Crystal record: AgZn2I5 (P1)

AgZn2I5 was built from AgHg2I5 (P1) by replacing Hg by Zn.

r2SCAN: meta-GGA DFT (our DFT code), gave the structure
HSE06: hybrid DFT (our DFT code), at the r2SCAN geometry
PBEsol: plane-wave DFT (our DFT code), relaxed for itself

Computing times, on virtual CPUs of a shared AMD EPYC server
Method | k-points | One run
r2SCAN (our DFT code) | 4×4×4 | 2.6 min on 1 CPU
PBEsol (our DFT code) | 4×4×4 | 92 s on 1 CPU
HSE06 (our DFT code) | 2×2×2 | 64 s on 1 CPU
DD-PBE0 (VASP) | 2×2×2 | not given
One run is the wall time to compute the 8-atom cell from scratch, at fixed geometry with those k-points, plus any analysis of its bands, orbitals and charges, which differs between methods. One run of DD-PBE0 (VASP) leaves out the run for its permittivity.

Spin-orbit coupling is left out of the properties listed below, though the crystal holds I. The formation energy's elemental references include the I2 molecule.

The crystal is triclinic (P1). Its primitive cell in POSCAR format:
AgZn2I5
1.0
6.8197 0.2847 0.1885
3.0017 6.5 -0.0551
2.8688 1.4983 7.1167
Ag I Zn
1 5 2
Direct
0.9691 0.0085 0.0072
0.1063 0.8186 0.6266
0.3562 0.0434 0.0159
0.4538 0.238 0.4407
0.7294 0.4146 0.8357
0.8622 0.6596 0.2582
0.0354 0.5197 0.5522
0.4147 0.9399 0.341

Zn has 4 I at 2.55 to 2.73 Å; Ag has 4 I at 2.79 to 3.28 Å.

Property | r2SCAN | HSE06 | PBEsol
Band gap (eV) | 2.86 | 3.48 | 2.37
Formation energy (eV/atom) | −0.716 | n/a | −0.624
Volume per atom (Å³) | 38.40 | n/a | 36.51
Bulk modulus (GPa) | n/a | n/a | 8
Harmonic-mean electron mass (m_e) | 0.341 | n/a | 0.286
Long-wavelength refractive index | 2.03 | n/a | 2.18

In r2SCAN the valence edge is mainly I p and Ag d. Local-orbital LDA in the program SIESTA has no result, as it relaxes the crystal to another structure. mBEEF in the program VASP has no result, as its relaxation didn't settle in 14 steps.

At 0 K, r2SCAN finds a vibration that is very soft or unstable.